Computed properties of CuZn3O4 (Amm2)

CuZn3O4 was derived from MgZn3O4 (I-42m; itself made from ZnO by substitution) by rearranging the Mg and Zn atoms into a pattern of space group Amm2, then replacing Mg by Cu.

How was it computed?
The geometry is from PBE (VASP, 520 eV cutoff) under symmetry constraints. Values from the machine-learned potential MACE-MPA-0 follow a separate relaxation.

Computing times, on virtual CPUs of a shared server
Method | k-points | One run
PBE (VASP) | 12×7×7 | 5.5 min on 2 CPUs
MACE-MPA-0 | n/a | under 1 s on 1 CPU
One run is the wall time to compute the 8-atom cell from scratch, at fixed geometry with those k-points, plus any analysis of its bands, orbitals and charges, which differs between methods.

The density of states is a broadened average over interpolated bands, and can be 20% or more from the value at the Fermi level itself. PBE often misses the gap of magnetic compounds like this one. Bulk CuZn3O4 was computed with parallel spins. At its relaxed geometry under PBE, one antiparallel start ends about 25 meV per magnetic atom higher, and no other order was tried.

Where are the atoms?
The crystal is orthorhombic (Amm2). Its primitive cell in POSCAR format:
CuZn3O4
1.0
2.2968 -2.2968 0
2.3032 2.3032 4.6416
-2.3032 -2.3032 4.6416
O Cu Zn
4 1 3
Direct
0.5043 0.6228 0.6228
0.5043 0.1237 0.1237
0.0043 0.1226 0.6232
0.0043 0.6232 0.1226
0.0043 0.0034 0.0034
0.0043 0.4972 0.4972
0.5043 0.5015 0.997
0.5043 0.997 0.5015

What does the calculation predict?
Property | PBE | MACE-MPA-0
Formation energy (eV/atom) | −1.145 | −1.282
Spin moment per atom (μB) | 0.12 | n/a
Volume per atom (Å³) | 12.28 | 12.35
Bulk modulus (GPa) | n/a | 119
Density of states at E_F (states/eV per atom) | 0.39 | n/a

It has no band gap in PBE, and the states at the Fermi level are mainly Cu d and O p.

What is known of its stability?
At 0 K, MACE-MPA-0 finds no imaginary vibration in a supercell of 16 atoms.